MgCd4SeTe4 (Imm2)

MgCd4SeTe4 was derived from MgZn4SeTe4 (Imm2; itself made from ZnTe by substitution) by replacing Zn by Cd.

How was it computed?
We optimised the atoms and lattice with plane-wave r2SCAN in our DFT code, keeping the symmetry. We then ran the hybrid HSE06 (our DFT code) on the result.

Computing times, on virtual CPUs of a shared AMD EPYC server
Method | k-points | One run
r2SCAN (our DFT code) | 6×6×6 | 3.1 min on 1 CPU
mBJ (VASP) | 6×6×6 | not given
HLE17 (VASP) | 6×6×6 | not given
HSE06 (our DFT code) | 3×3×3 | 1.9 min on 2 CPUs
B3PW91 (VASP) | 3×3×3 | not given
One run is the wall time to compute the 10-atom cell from scratch, at fixed geometry with those k-points, plus any analysis of its bands, orbitals and charges, which differs between methods.

Spin-orbit coupling is left out of the properties listed below, though the crystal holds Te. For the thermal conductivity, force constants were fitted to randomly displaced supercells, with k-meshes of their own, for the phonons' Boltzmann equation with three-phonon, four-phonon and isotope scattering. The crystal is perfect, ordered and at its 0 K volume, and conduction and scattering by electrons are left out. With r2SCAN or PBEsol, half of about 90 measured crystals came within a fifth and nine in ten within a factor of 2, not counting the softest and most anharmonic, for which no value is given. A random alloy can conduct several times less than an ordered one, and tens of times less if its masses differ widely. A learned potential lacks long-range dipole forces, and is typically 10 to 25% from DFT.

Where are the atoms?
The crystal is orthorhombic (Imm2). Its primitive cell in fractional coordinates:
a, b, c = 4.574, 4.575, 16.38 Å; α, β, γ = 98.03°, 81.97°, 90°
Mg 0.7032 0.2968 0.5936
Cd 0.101 0.899 0.7979
Cd 0.3049 0.6951 0.3902
Cd 0.8937 0.1063 0.2126
Cd 0.4972 0.5028 0.0057
Se 0.8493 0.6507 0.3014
Te 0.6532 0.8468 0.6935
Te 0.253 0.247 0.494
Te 0.4453 0.0547 0.1093
Te 0.0491 0.4509 0.9018

What does the calculation predict?
Property | Method and value
Band gap (eV) | r2SCAN gives 1.35, HSE06 gives 1.71
Formation energy (eV/atom) | r2SCAN gives −0.697
Volume per atom (Å³) | r2SCAN gives 33.60
Mean lattice thermal conductivity at 300 K (W/(m K)) | r2SCAN gives 3.87

In r2SCAN the gap is direct; the valence edge is mainly Te p; the conduction edge is mainly Cd s and Te s. LDA in the program VASP disagrees on the band gap, giving 0.65 eV. Local-orbital LDA in the program SIESTA disagrees on the formation energy, giving −0.430 eV/atom.

What is known of its stability?
At 0 K, r2SCAN finds no imaginary vibration at the zone centre.